Pb4Sn4Te5Se3 (Cm)

This crystal was built from PbSnS2 (P21/m) by replacing S by Se, then replacing 62.5% of the Se by Te in an ordered pattern.

The geometry is from r2SCAN+rVV10 (VASP, 450 eV cutoff) under symmetry constraints. Single-point runs followed with G0W0@r2SCAN (VASP).

Computing times, on virtual CPUs of a shared Intel Xeon server
Method | k-points | One run
r2SCAN+rVV10 (VASP) | 4×4×3 | 4.6 min on 12 CPUs
PBE0 (VASP) | 2×2×2 | 5.5 min on 16 CPUs
HSE06 (VASP) | 2×2×2 | 6.1 min on 16 CPUs
G0W0@r2SCAN (VASP) | 2×2×2 | 35 min on 16 CPUs
evGW0@r2SCAN (VASP) | 2×2×1 | 13 min on 16 CPUs
One run is the wall time to compute the 16-atom cell from scratch, at fixed geometry with those k-points, plus any analysis of its bands, orbitals and charges, which differs between methods. Semilocal runs correct the energies, forces and stresses of HSE06 (VASP) for a coarse k-mesh, and a single run's time leaves them out.

The G0W0@r2SCAN k-mesh misses a band edge, which was reached by a step of 0.10 eV along the r2SCAN+rVV10 bands. Spin-orbit coupling is left out of the properties listed below, though the crystal holds Pb and Te. A review of the runs doubts the band gap from G0W0@r2SCAN (VASP) and evGW0@r2SCAN (VASP), as the k-points may have missed a band edge, or a crossing of bands.

The crystal is monoclinic (Cm). Its primitive cell in extended XYZ format, in Å:
16
Lattice="-6.4967 4.488 0.227 -6.4967 -4.488 0.227 3.193 0 8.4598" pbc="T T T"
Te -8.341 -1.129 8.224
Te -1.844 -1.115 7.997
Te -3.362 -1.137 3.629
Te -9.859 -1.107 3.856
Te -6.455 1.122 5.131
Se -8.199 1.122 0.765
Se -1.723 1.122 0.595
Se 0.005 1.122 4.848
Sn -5.52 -1.096 7.475
Sn 0.977 -1.148 7.248
Sn -10.645 1.122 1.881
Sn -4.193 1.122 1.662
Pb -6.898 -1.251 3.106
Pb -0.401 -0.993 2.879
Pb -2.815 -3.366 5.921
Pb -2.635 1.122 5.865

Band gap (eV): r2SCAN+rVV10 gives 0.61, G0W0@r2SCAN gives 0.74
Formation energy (eV/atom): r2SCAN+rVV10 gives −0.413
Volume per atom (Å³): r2SCAN+rVV10 gives 31.24
Harmonic-mean electron mass (m_e): r2SCAN+rVV10 gives 0.219

In r2SCAN+rVV10 the gap is indirect; the conduction edge is mainly Pb p and Sn p. The self-consistent evGW0@r2SCAN in the program VASP gives a band gap of 0.66 eV. PBE0 typically makes a semiconductor's gap 0.5 eV too wide. The hybrid PBE0 in the program VASP disagrees on the band gap, giving 1.41 eV.